Computed properties of Cd2NF (I41/amd)

Cd2NF was derived from Mg2NF (I41/amd) by replacing Mg by Cd.

We optimised the atoms and lattice with plane-wave r2SCAN in our DFT code, keeping the symmetry. For comparison we relaxed it with PBEsol (our DFT code), the machine-learned potential PET-MAD-S 1.6 and MS0 (VASP).

Computing times, on virtual CPUs of a shared AMD EPYC server
Method | k-points | One run
r2SCAN (our DFT code) | 9×9×9 | 84 s on 1 CPU
r2SCAN (VASP) | 9×9×9 | not given
PBEsol (our DFT code) | 9×9×9 | 49 s on 1 CPU
SCAN (VASP) | 9×9×9 | not given
MS0 (VASP) | 9×9×9 | not given
HSE06 (VASP) | 8×8×8 | not given
PET-MAD-S 1.6 | n/a | under 1 s on 1 CPU
One run is the wall time to compute the 8-atom cell from scratch, at fixed geometry with those k-points, plus any analysis of its bands, orbitals and charges, which differs between methods. HSE06 (VASP) takes its exact exchange from every second k-point along each axis.

MS0 is the first meta-GGA “made simple”. The density of states is a broadened average over interpolated bands, and can be 20% or more from the value at the Fermi level itself.

The crystal is tetragonal (I41/amd). Its primitive cell in POSCAR format:
Cd2NF
1.0
0 -4.6182 0
-4.6182 0 0
2.3091 -2.3091 -5.4696
N F Cd
2 2 4
Direct
0.25 0.25 0.5
0.5 0.5 0
0 0 0
0.75 0.75 0.5
0.7159 0.2841 0.5683
0.0341 0.4659 0.9317
0.4659 0.0341 0.0683
0.2841 0.7159 0.4317

At 0 K, PBEsol finds it unstable against strain.

Property | r2SCAN | PBEsol | PET-MAD-S 1.6 | MS0
Formation energy (eV/atom) | −0.681 | −0.512 | −0.693 | −0.443
Volume per atom (Å³) | 14.58 | 14.51 | 14.60 | 15.09
Density of states at E_F (states/eV per atom) | 0.09 | 0.10 | n/a | 0.09
Highest phonon at Γ (cm⁻¹) | n/a | 416 | 434 | n/a

It has no band gap in r2SCAN, and the states at the Fermi level are mainly N p. It has none in HSE06 either.

A sample of this composition has been made, with a cell that fits Fm-3m (Manjunath et al., 2018).